Relaxed structures: BaSi2

In BaSi2, a fraction x of the Si atoms was replaced by Ge. Every composition used one cell of 12 atoms with 8 of these sites, and the atoms and the lattice relaxed.

BaSi2 (P4332), relaxed in HSE06 (VASP):
{"group": "P4_332", "cell": {"a": 6.711}, "sites": [["Ba", "4a", 0.125, 0.125, 0.125], ["Si", "8c", 0.0818, 0.5818, 0.9182]]}

BaSi2 (P4332), relaxed in PBEsol (GPAW):
{"group": "P4_332", "cell": {"a": 6.682}, "sites": [["Ba", "4a", 0.125, 0.125, 0.125], ["Si", "8c", 0.0817, 0.5817, 0.9183]]}

Ba4Si5Ge3 (R3), relaxed in PBEsol (GPAW):
{"group": "R3", "cell": {"a": 9.553, "c": 11.76}, "sites": [["Ba", "3a", 0, 0, 0.8703], ["Ba", "9b", 0.0857, 0.6694, 0.0418], ["Ge", "9b", 0.0501, 0.4462, 0.2772], ["Si", "3a", 0, 0, 0.1681], ["Si", "3a", 0, 0, 0.5777], ["Si", "9b", 0.1199, 0.3915, 0.8089]]}

Ba4Si5Ge3 (R3), relaxed in r2SCAN (VASP):
{"group": "R3", "cell": {"a": 9.612, "c": 11.846}, "sites": [["Ba", "3a", 0, 0, 0.8713], ["Ba", "9b", 0.0851, 0.6683, 0.0417], ["Ge", "9b", 0.0503, 0.4458, 0.2773], ["Si", "3a", 0, 0, 0.1672], ["Si", "3a", 0, 0, 0.5789], ["Si", "9b", 0.1193, 0.3919, 0.8085]]}

BaSiGe (P213), relaxed in HSE06 (VASP):
{"group": "P2_13", "cell": {"a": 6.821}, "sites": [["Ba", "4a", 0.1289, 0.1289, 0.1289], ["Ge", "4a", 0.1711, 0.3289, 0.6711], ["Si", "4a", 0.077, 0.577, 0.923]]}

BaSiGe (P213), relaxed in PBEsol (GPAW):
{"group": "P2_13", "cell": {"a": 6.793}, "sites": [["Ba", "4a", 0.1289, 0.1289, 0.1289], ["Ge", "4a", 0.172, 0.328, 0.672], ["Si", "4a", 0.0762, 0.5762, 0.9238]]}

Ba4SiGe7 (R3), relaxed in PBEsol (GPAW):
{"group": "R3", "cell": {"a": 9.702, "c": 11.943}, "sites": [["Ba", "3a", 0, 0, 0.124], ["Ba", "9b", 0.0026, 0.7525, 0.6238], ["Ge", "3a", 0, 0, 0.8244], ["Ge", "9b", 0.0467, 0.4498, 0.5254], ["Ge", "9b", 0.122, 0.3885, 0.06], ["Si", "3a", 0, 0, 0.4238]]}

Ba4SiGe7 (R3), relaxed in r2SCAN (VASP):
{"group": "R3", "cell": {"a": 9.757, "c": 12.024}, "sites": [["Ba", "3a", 0, 0, 0.1234], ["Ba", "9b", 0.0019, 0.752, 0.6241], ["Ge", "3a", 0, 0, 0.8256], ["Ge", "9b", 0.0474, 0.4488, 0.5258], ["Ge", "9b", 0.1217, 0.3896, 0.0596], ["Si", "3a", 0, 0, 0.4223]]}

BaGe2 (P4332), relaxed in HSE06 (VASP):
{"group": "P4_332", "cell": {"a": 6.937}, "sites": [["Ba", "4a", 0.125, 0.125, 0.125], ["Ge", "8c", 0.0739, 0.5739, 0.9261]]}

BaGe2 (P4332), relaxed in PBEsol (GPAW):
{"group": "P4_332", "cell": {"a": 6.897}, "sites": [["Ba", "4a", 0.125, 0.125, 0.125], ["Ge", "8c", 0.0731, 0.5731, 0.9269]]}

BaGe2 (P4332), relaxed in r2SCAN (VASP):
{"group": "P4_332", "cell": {"a": 6.939}, "sites": [["Ba", "4a", 0.125, 0.125, 0.125], ["Ge", "8c", 0.0743, 0.5743, 0.9257]]}
